Relaxed structures: SiO2

In SiO2, one Si atom in 8 was replaced by B, Ge or Ag. All runs used one cell of 24 atoms, in which the atoms and the lattice relaxed.

B substituting for Si in SiO2 (P42/mnm), 1 in 8, relaxed in PBEsol (VASP):
24
Lattice="-4.2195 4.2518 0 -4.222 -4.254 0 4.2207 0.0011 5.3185" pbc="T T T"
Si -4.26 -0.039 0.003
O -2.937 1.261 0.01
O -1.319 -1.276 0.076
B -1.989 -1.3 1.327
O -3.317 -0.892 1.327
O -4.996 0.678 1.327
O -0.812 0.809 1.327
Si -2.131 2.108 1.327
O -3.389 3.413 1.327
O -1.319 -1.276 2.577
Si -4.26 -0.039 2.65
O -2.937 1.261 2.643
O -2.971 -3.026 2.739
Si 0.071 0.037 2.666
O -1.304 2.89 2.686
Si -2.152 -2.195 3.93
O -0.845 -3.459 3.963
O -3.436 -0.882 3.968
O 0.784 -0.881 4.004
O -0.844 0.794 4.008
Si -2.15 2.058 4.042
O -2.97 1.227 5.232
O -1.305 -1.363 5.286
Si -4.15 0.036 5.306

Ge substituting for Si in SiO2 (P42/mnm), 1 in 8, relaxed in PBEsol (VASP):
{"group": "Immm", "cell": {"a": 5.963, "b": 5.985, "c": 10.835}, "sites": [["Ge", "2d", 0, 0.5, 0], ["O", "4g", 0, 0.1872, 0], ["O", "4h", 0, 0.1923, 0.5], ["O", "8l", 0, 0.1941, 0.2492], ["O", "8m", 0.1931, 0.5, 0.3759], ["O", "8m", 0.1991, 0.5, 0.1316], ["Si", "2b", 0, 0.5, 0.5], ["Si", "4i", 0, 0, 0.1258], ["Si", "4i", 0, 0, 0.3737], ["Si", "4j", 0, 0.5, 0.2524]]}

Ag substituting for Si in SiO2 (P42/mnm), 1 in 8, spin-polarized, relaxed in PBEsol (VASP):
{"group": "Immm", "cell": {"a": 5.994, "b": 6.057, "c": 10.993}, "sites": [["Ag", "2d", 0, 0.5, 0], ["O", "4g", 0, 0.1741, 0], ["O", "4h", 0, 0.1898, 0.5], ["O", "8l", 0, 0.1938, 0.2485], ["O", "8m", 0.1916, 0.5, 0.3767], ["O", "8m", 0.206, 0.5, 0.1422], ["Si", "2b", 0, 0.5, 0.5], ["Si", "4i", 0, 0, 0.1279], ["Si", "4i", 0, 0, 0.3731], ["Si", "4j", 0, 0.5, 0.2548]]}
